Crystal record: SnIn2GeP4 (Fmm2)

The starting structure is a calculated one from the Alexandria database (agm004871968).

Structure relaxed by r2SCAN in the program VASP. Relaxed separately: PBEsol (VASP) and the machine-learned potential PET-OMAD-S.

Computing times, on virtual CPUs of a shared Intel Xeon server
Method | k-points | One run
r2SCAN (VASP) | 7×7×7 | not given
r2SCAN (GPAW) | 7×7×7 | 3.6 min on 8 CPUs
PBEsol (VASP) | 7×7×7 | not given
mBEEF (VASP) | 7×7×7 | not given
HSE06 (VASP) | 6×6×6 | not given
PET-OMAD-S | n/a | under 1 s on 1 CPU
One run is the wall time to compute the 8-atom cell from scratch, at fixed geometry with those k-points, plus any analysis of its bands, orbitals and charges, which differs between methods. HSE06 (VASP) takes its exact exchange from every second k-point along each axis.

The formation energy's elemental references include orthorhombic P. The density of states is a broadened average over interpolated bands, and can be 20% or more from the value at the Fermi level itself.

The crystal is orthorhombic (Fmm2). Its primitive cell in fractional coordinates:
a, b, c = 6.967, 6.505, 6.156 Å; α, β, γ = 66.7°, 59.05°, 54.25°
P 0.5721 0.1212 0.8788
P 0.1212 0.5721 0.4279
P 0.358 0.8768 0.642
P 0.8768 0.358 0.1232
Ge 0.2523 0.2523 0.7477
In 0.4998 0.4998 0.0002
In 0.9998 0.9998 0.5002
Sn 0.7809 0.7809 0.2191

At 0 K, PET-OMAD-S finds no imaginary vibration in a supercell of 64 atoms.

Property | Method and value
Formation energy (eV/atom) | r2SCAN gives −0.094, PBEsol gives −0.027, PET-OMAD-S gives −0.037
Volume per atom (Å³) | r2SCAN gives 24.05, PBEsol gives 23.45, PET-OMAD-S gives 23.64
Bulk modulus (GPa) | PET-OMAD-S gives 52
Density of states at E_F (states/eV per atom) | r2SCAN gives 0.09, PBEsol gives 0.11

It has no band gap in r2SCAN. It has none in HSE06 either.